Tetragonal BaPbTa2Se6 from first principles

This crystal was built from BaPbTa2O6 (P4/mmm; itself made from BaTiO3 by substitution) by replacing O by Se.

Structure relaxed by r2SCAN in the program VASP. Also run on that structure: the hybrid HSE06 (VASP). Relaxed separately: PBEsol (VASP) and the machine-learned potential MACE-MPA-0.

Computing times, on virtual CPUs of a shared Intel Xeon server
Method | k-points | One run
r2SCAN (VASP) | 7×7×4 | not given
r2SCAN (GPAW) | 7×7×4 | 5.2 min on 8 CPUs
PBEsol (VASP) | 7×7×4 | not given
r2SCAN+rVV10 (VASP) | 7×7×4 | not given
HSE06 (VASP) | 6×6×4 | not given
MACE-MPA-0 | n/a | under 1 s on 1 CPU
One run is the wall time to compute the 10-atom cell from scratch, at fixed geometry with those k-points, plus any analysis of its bands, orbitals and charges, which differs between methods. HSE06 (VASP) takes its exact exchange from every second k-point along each axis.

A machine-learned potential finds that this structure, once disturbed, distorts and gains at least 92 meV per atom. HSE06 tends to make a metal's bands too wide and its moments too large, so a GGA is often nearer to measurement. The density of states is a broadened average over interpolated bands, and can be 20% or more from the value at the Fermi level itself.

The crystal is tetragonal (P4/mmm). Its primitive cell in POSCAR format:
BaPbTa2Se6
1.0
5.0802 0 0
0 5.0802 0
0 0 10.1202
Se Ba Ta Pb
6 1 2 1
Direct
0 0 0
0.5 0 0.7557
0 0.5 0.7557
0 0 0.5
0.5 0 0.2443
0 0.5 0.2443
0.5 0.5 0.5
0 0 0.75
0 0 0.25
0.5 0.5 0

Property | Method and value
Formation energy (eV/atom) | r2SCAN gives −0.904, PBEsol gives −0.746, MACE-MPA-0 gives −0.773
Volume per atom (Å³) | r2SCAN gives 26.12, PBEsol gives 25.42, MACE-MPA-0 gives 25.99
Density of states at E_F (states/eV per atom) | r2SCAN gives 0.37, HSE06 gives 0.27, PBEsol gives 0.38
Highest phonon at Γ (cm⁻¹) | PBEsol gives 271, MACE-MPA-0 gives 240

It has no band gap in r2SCAN, and the states at the Fermi level are mainly Ta d. It has none in HSE06 either. With 10×10×5 k-points in place of 7×7×4, r2SCAN gives a density of states at E_F of 0.41 states/eV per atom.

At 0 K, PBEsol finds it unstable, with imaginary vibration at the zone centre (down to 71i cm⁻¹).